RhCo2Ag (P3m1)

The starting structure is that of Co (P6_3/mmc), with 1/4 of the Co replaced by Ag and 1/4 of the Co replaced by Rh in one ordered arrangement.

The geometry is from PBE (VASP, 450 eV cutoff) under symmetry constraints. Single-point runs followed with r2SCAN (VASP). Values from the machine-learned potential PET-OMat-S follow a separate relaxation.

Computing times, on virtual CPUs of a shared server
Method | k-points | One run
PBE (VASP) | 17×17×5 | 96 s on 2 CPUs
r2SCAN (VASP) | 17×17×5 | 3.1 min on 6 CPUs
PET-OMat-S | n/a | under 1 s on 1 CPU
One run is the wall time to compute the 4-atom cell from scratch, at fixed geometry with those k-points, plus any analysis of its bands, orbitals and charges, which differs between methods.

The plasma energy is the unscreened one, from the bands' slopes on the Fermi surface, which was sampled on a fine grid of its own, and not on the k-mesh. It is not the plasmon's energy, which is shifted by transitions between bands. Among metals that have been measured, Drude fits to optical data mostly come within 10% of such values for simple and noble metals. They are up to about 40% lower for transition metals and their compounds, and lower still for strongly correlated ones. The mean over directions is a root mean square. Bulk RhCo2Ag was computed with parallel spins. At its relaxed geometry under PBE, the lower of two antiparallel starts ends within 15 meV per magnetic atom, so the true order is left open.

Property | Method and value
Formation energy (eV/atom) | PBE gives 0.186, PET-OMat-S gives 0.190
Spin moment per atom (μB) | PBE gives 0.98, r2SCAN gives 1.08
Volume per atom (Å³) | PBE gives 13.55, PET-OMat-S gives 13.55
Drude plasma energy (mean over directions), in eV | PBE gives 5.71

It has no band gap in PBE, and the states at the Fermi level are mainly Co d and Rh d.

At 0 K, PET-OMat-S finds no imaginary vibration in a supercell of 64 atoms. In PBE it is unstable against its elements.

The crystal is trigonal, P3m1 (No. 156), with a = 2.683 Å, c = 8.694 Å. Its sites are Co 1b (1/3, 2/3, 0.650), 1c (2/3, 1/3, 0.865); Rh 1b (1/3, 2/3, 0.100); Ag 1c (2/3, 1/3, 0.384).